Monoclinic K2Zr2O5 from first principles

This crystal was derived from K2Ti2O5 (C2/m) by replacing Ti by Zr.

r2SCAN: meta-GGA DFT (VASP), gave the structure
HSE06: hybrid DFT (VASP), at the r2SCAN geometry
PBEsol: plane-wave DFT (GPAW), relaxed for itself

Computing times, on virtual CPUs of a shared Intel Xeon server
Method | k-points | One run
r2SCAN (VASP) | 7×7×4 | not given
PBEsol (GPAW) | 7×7×4 | 4.2 min on 6 CPUs
TPSS (VASP) | 7×7×4 | not given
B3LYP (VASP) | 4×4×2 | not given
HSE06 (VASP) | 4×4×2 | not given
HSE06+BSE (VASP) | 6×6×4 | not given
One run is the wall time to compute the 9-atom cell from scratch, at fixed geometry with those k-points, plus any analysis of its bands, orbitals and charges, which differs between methods. The time of a method with +BSE in its name includes its semilocal bands and screening, but not the run whose gap it borrows.

A machine-learned potential finds that this structure, once disturbed, distorts and gains at least 9 meV per atom. Optical values are for the mean permittivity over polarisations, from direct transitions, broadened by 0.1 eV or more, and lack excitons, local fields and phonons. They have a k-mesh of their own (10×10×6), which can leave them a few per cent off. For HSE06 they come from the transitions of r2SCAN, all moved by the difference between the direct gaps, which can jump by a few tenths of an eV where that gap changes its k-point or its bands. The onset of absorption is not the band gap. In tests on known crystals, it was typically 23% too low in PBEsol and 8% too low in r2SCAN, but 9% too high with the hybrid HSE06. In tests on transparent crystals, the index at 589 nm was typically 11% too high in PBEsol and 6% too high in r2SCAN, and 3 or 4% off with the hybrid HSE06.

The crystal is monoclinic, C2/m (No. 12), with a = 12.464 Å, b = 3.969 Å, c = 6.755 Å, β = 98.6°. Its sites are O 2a (0, 0, 0), 4i (0.1294, 0, 0.623), 4i (0.3199, 0, 0.003); K 4i (0.6062, 0, 0.366); Zr 4i (0.8541, 0, 0.097). K has 3 O at 2.63 to 2.78 Å; Zr has 5 O at 1.87 to 2.17 Å.

At 0 K, the machine-learned potential MACE-MPA-0 finds a vibration that is very soft or unstable.

Property | Method and value
Band gap (eV) | r2SCAN gives 4.32, HSE06 gives 5.27, PBEsol gives 3.82
Formation energy (eV/atom) | r2SCAN gives −3.030, PBEsol gives −2.819
Volume per atom (Å³) | r2SCAN gives 18.36, PBEsol gives 17.99
Onset of strong absorption (10 per μm), in eV | r2SCAN gives 5.50, HSE06 gives 6.42, PBEsol gives 5.02
Reflectance at 589 nm (%) | r2SCAN gives 8.6, HSE06 gives 7.6, PBEsol gives 9.7
Refractive index at 589 nm | r2SCAN gives 1.83, HSE06 gives 1.76, PBEsol gives 1.90

In r2SCAN the gap is direct; the valence edge is mainly O p; the conduction edge is mainly O s and K s. Excitons were added by the Bethe-Salpeter equation (HSE06+BSE, in VASP), on r2SCAN bands moved rigidly to the gap of HSE06. In tests, such excitons' binding energies lay 10 to 90% above those of published calculations. The ions are held still. In a polar crystal their screening weakens the real binding, at times severalfold if it is well under 1 eV. The equation's k-mesh and limited bands can put its refractive index 5% off, or 10% near the absorption edge. HSE06's gap is often 1 to 3 eV too narrow in a wide-gap crystal, and about 1 eV in a thin film, which puts the excitons too low by as much, and an index up to 15% too high. In HSE06+BSE, the lowest direct exciton's binding energy is 1.05 eV, the lowest bright exciton's energy is 4.51 eV and the mean refractive index at 589 nm is 1.83. The binding energy counts from the smallest direct gap, and that exciton is dark or weak.